Trigonal Mg2Y3In from first principles

The starting structure is a calculated one from the Alexandria database (agm005709631).

How was it computed?
Structure relaxed by r2SCAN in our DFT code. Relaxed separately: the hybrid HSE06 (our DFT code).

Computing times, on virtual CPUs of a shared AMD EPYC server
Method | k-points | One run
r2SCAN (our DFT code) | 8×8×6 | 33 s on 1 CPU
r2SCAN+SOC (our DFT code) | 8×8×6 | 41 s on 2 CPUs
r2SCAN-L (VASP) | 8×8×6 | not given
HSE06 (our DFT code) | 7×7×5 | 43 s on 4 CPUs
One run is the wall time to compute the 6-atom cell from scratch, at fixed geometry with those k-points, plus any analysis of its bands, orbitals and charges, which differs between methods.

The plasma energy is the unscreened one, from the bands' slopes on the Fermi surface, which was sampled on a fine grid of its own, and not on the k-mesh. It is not the plasmon's energy, which is shifted by transitions between bands. Among metals that have been measured, Drude fits to optical data mostly come within 10% of such values for simple and noble metals. They are up to about 40% lower for transition metals and their compounds, and lower still for strongly correlated ones. The mean over directions is a root mean square. The resistivity is only the part that phonons cause in a perfect, ordered crystal, by the Boltzmann equation with harmonic phonons and no thermal expansion. In tests, half of 74 compounds measured 1.1 to 2 times r2SCAN's value, or 1.2 to 2.1 times PBEsol's, in part from their defects. A quarter measured more, carbides often several times as much, and a few about a third less than was computed. The mean over directions is the inverse of the mean conductivity, and is near a polycrystal's value. HSE06 tends to make a metal's bands too wide and its moments too large, so a GGA is often nearer to measurement.

Where are the atoms?
The crystal is trigonal (P-3m1). Its primitive cell in fractional coordinates:
a, b, c = 5.347, 5.347, 6.553 Å; α, β, γ = 90°, 90°, 120°
Mg 0.3333 0.6667 0.8477
Mg 0.6667 0.3333 0.1523
Y 0 0 0
Y 0.3333 0.6667 0.3354
Y 0.6667 0.3333 0.6646
In 0 0 0.5

What does the calculation predict?
Property | r2SCAN | HSE06
Formation energy (eV/atom) | −0.338 | −0.345
Volume per atom (Å³) | 27.04 | 27.00
Resistivity from phonons at 300 K (mean over directions), in μΩ cm | 45.3 | n/a
Drude plasma energy (mean over directions), in eV | 2.80 | n/a

It has no band gap in r2SCAN, and the states at the Fermi level are mainly Y d. It has none in HSE06 either.

What is known of its stability?
At 0 K, r2SCAN finds no imaginary vibration in a supercell of 48 atoms.